Computed properties of Cu8GaSiGe (Imm2)

This crystal was modelled from Ni8GaGe2 (Immm) by replacing Ni by Cu, then replacing 50% of the Ge by Si in an ordered pattern.

Method
r2SCAN: meta-GGA DFT (our DFT code), gave the structure
HSE06: hybrid DFT (our DFT code), relaxed for itself
MACE-MPA-0: machine-learned potential, relaxed for itself

Computing times, on virtual CPUs of a shared AMD EPYC server
Method | k-points | One run
r2SCAN (our DFT code) | 8×8×8 | 3.6 min on 1 CPU
r2SCAN (VASP) | 8×8×8 | not given
OFR2 (VASP) | 8×8×8 | not given
r2SCAN (our DFT code, second run) | 8×8×8 | 3.8 min on 4 CPUs
HSE06 (our DFT code) | 8×8×8 | 91 s on 16 CPUs
MACE-MPA-0 | n/a | under 1 s on 1 CPU
One run is the wall time to compute the 11-atom cell from scratch, at fixed geometry with those k-points, plus any analysis of its bands, orbitals and charges, which differs between methods.

HSE06 tends to make a metal's bands too wide and its moments too large, so a GGA is often nearer to measurement. The density of states is a broadened average over interpolated bands, and can be 20% or more from the value at the Fermi level itself. The k-mesh alone can make changes of about 3% in the density of states, so its trend here is hardly resolved.

Structure
Orthorhombic, Imm2 (No. 44), with a = 3.868 Å, b = 6.248 Å, c = 11.453 Å
Cu 4d (0, 0.285, 0.0027), 2a (0, 0, 0.8385), 2a (0, 0, 0.1628), 4d (0, 0.217, 0.6541), 4d (0, 0.237, 0.3412)
Ga 2b (1/2, 0, 0.0024)
Si 2b (0, 1/2, 0.1790)
Ge 2b (1/2, 0, 0.3214)

Stability
At 0 K, MACE-MPA-0 finds no imaginary vibration in a supercell of 22 atoms.

Properties
Property | Method and value
Formation energy (eV/atom) | r2SCAN gives −0.017, HSE06 gives −0.042, MACE-MPA-0 gives −0.026
Volume per atom (Å³) | r2SCAN gives 12.58, HSE06 gives 12.96, MACE-MPA-0 gives 13.11
Bulk modulus (GPa) | MACE-MPA-0 gives 116
Density of states within 0.4 eV of E_F (states/eV per atom) | r2SCAN gives 0.26, HSE06 gives 0.22

It has no band gap in r2SCAN. It has none in HSE06 either.